Relaxed structures: Mo3Os

In Mo3Os, one Os atom in 8 was replaced by Co, Ag or Pt. All runs used one cell of 32 atoms, in which the atoms and the lattice relaxed.

Co substituting for Os in Mo3Os (Pm-3n), 1 in 8, spin-polarized, relaxed in r2SCAN (VASP):
{"group": "Im-3", "cell": {"a": 9.928}, "sites": [["Co", "2a", 0, 0, 0], ["Mo", "24g", 0, 0.1244, 0.2467], ["Mo", "24g", 0, 0.3751, 0.2502], ["Os", "6b", 0, 0, 0.5], ["Os", "8c", 0.25, 0.25, 0.25]]}

Co substituting for Os in Mo3Os (Pm-3n), 1 in 8, spin-polarized, relaxed in PBEsol (Quantum ESPRESSO):
{"group": "Im-3", "cell": {"a": 9.851}, "sites": [["Co", "2a", 0, 0, 0], ["Mo", "24g", 0, 0.1243, 0.2467], ["Mo", "24g", 0, 0.3749, 0.2505], ["Os", "6b", 0, 0, 0.5], ["Os", "8c", 0.25, 0.25, 0.25]]}

Ag substituting for Os in Mo3Os (Pm-3n), 1 in 8, relaxed in r2SCAN (VASP):
{"group": "Im-3", "cell": {"a": 9.964}, "sites": [["Ag", "2a", 0, 0, 0], ["Mo", "24g", 0, 0.1262, 0.254], ["Mo", "24g", 0, 0.3754, 0.2489], ["Os", "6b", 0, 0, 0.5], ["Os", "8c", 0.25, 0.25, 0.25]]}

Ag substituting for Os in Mo3Os (Pm-3n), 1 in 8, relaxed in PBEsol (Quantum ESPRESSO):
{"group": "Im-3", "cell": {"a": 9.891}, "sites": [["Ag", "2a", 0, 0, 0], ["Mo", "24g", 0, 0.1261, 0.2539], ["Mo", "24g", 0, 0.3753, 0.2491], ["Os", "6b", 0, 0, 0.5], ["Os", "8c", 0.25, 0.25, 0.25]]}

Pt substituting for Os in Mo3Os (Pm-3n), 1 in 8, relaxed in r2SCAN (VASP):
{"group": "Im-3", "cell": {"a": 9.954}, "sites": [["Mo", "24g", 0, 0.126, 0.2523], ["Mo", "24g", 0, 0.3753, 0.2495], ["Os", "6b", 0, 0, 0.5], ["Os", "8c", 0.25, 0.25, 0.25], ["Pt", "2a", 0, 0, 0]]}

Pt substituting for Os in Mo3Os (Pm-3n), 1 in 8, relaxed in PBEsol (Quantum ESPRESSO):
{"group": "Im-3", "cell": {"a": 9.882}, "sites": [["Mo", "24g", 0, 0.1259, 0.2521], ["Mo", "24g", 0, 0.3752, 0.2496], ["Os", "6b", 0, 0, 0.5], ["Os", "8c", 0.25, 0.25, 0.25], ["Pt", "2a", 0, 0, 0]]}
